Relaxed structures: W3MoO12

A uniaxial stress strained W3MoO12 along [110]. Positive strain is tensile. Indices refer to the conventional cell of the ordered crystal (I4mm). On the tetragonal axes of the simpler crystal in which Mo and W aren't told apart, [110] is of the type <100>. The atoms and the rest of the lattice relaxed, so that the only stress is the imposed one.

W3MoO12 (I4mm), unstable to distortion according to a learned potential, relaxed in LDA (VASP):
{"group": "I4mm", "cell": {"a": 7.495, "c": 7.776}, "sites": [["Mo", "2a", 0, 0, 0.2826], ["O", "2a", 0, 0, 0.0079], ["O", "2a", 0, 0, 0.5061], ["O", "4b", 0, 0.5, 0.4918], ["O", "8d", 0, 0.2491, 0.2505], ["O", "8d", 0, 0.2498, 0.749], ["W", "2a", 0, 0, 0.782], ["W", "4b", 0, 0.5, 0.2198]]}

W3MoO12 (I4mm), -1% uniaxial strain along [110], relaxed in LDA (VASP):
{"group": "Fmm2", "cell": {"a": 10.493, "b": 10.657, "c": 7.79}, "sites": [["Mo", "4a", 0, 0, 0.2836], ["O", "4a", 0, 0, 0.0083], ["O", "4a", 0, 0, 0.5066], ["O", "8b", 0.25, 0.25, 0.4913], ["O", "16e", 0.1245, 0.1245, 0.2505], ["O", "16e", 0.1249, 0.1249, 0.749], ["W", "4a", 0, 0, 0.7831], ["W", "8b", 0.25, 0.25, 0.2187]]}

W3MoO12 (I4mm), +1% uniaxial strain along [110], relaxed in LDA (VASP):
{"group": "Fmm2", "cell": {"a": 10.542, "b": 10.705, "c": 7.763}, "sites": [["Mo", "4a", 0, 0, 0.7184], ["O", "4a", 0, 0, 0.4943], ["O", "4a", 0, 0, 0.9926], ["O", "8b", 0.25, 0.25, 0.0078], ["O", "16e", 0.1246, 0.1245, 0.7495], ["O", "16e", 0.1249, 0.1249, 0.251], ["W", "4a", 0, 0, 0.219], ["W", "8b", 0.25, 0.25, 0.2791]]}

W3MoO12 (I4mm), +2% uniaxial strain along [110], relaxed in LDA (VASP):
{"group": "Fmm2", "cell": {"a": 10.485, "b": 10.811, "c": 7.75}, "sites": [["Mo", "4a", 0, 0, 0.7195], ["O", "4a", 0, 0, 0.4948], ["O", "4a", 0, 0, 0.9931], ["O", "8b", 0.25, 0.25, 0.0073], ["O", "16e", 0.1246, 0.1246, 0.7495], ["O", "16e", 0.1249, 0.1249, 0.251], ["W", "4a", 0, 0, 0.2201], ["W", "8b", 0.25, 0.25, 0.2779]]}

W3MoO12 (I4mm), +2% uniaxial strain along [110], other dimensions held, relaxed in LDA (VASP):
{"group": "Fmm2", "cell": {"a": 10.599, "b": 10.811, "c": 7.776}, "sites": [["Mo", "4a", 0, 0, 0.7205], ["O", "4a", 0, 0, 0.4964], ["O", "4a", 0, 0, 0.9947], ["O", "8b", 0.25, 0.25, 0.0058], ["O", "16e", 0.1246, 0.1246, 0.7495], ["O", "16e", 0.1249, 0.1249, 0.251], ["W", "4a", 0, 0, 0.2211], ["W", "8b", 0.25, 0.25, 0.2769]]}
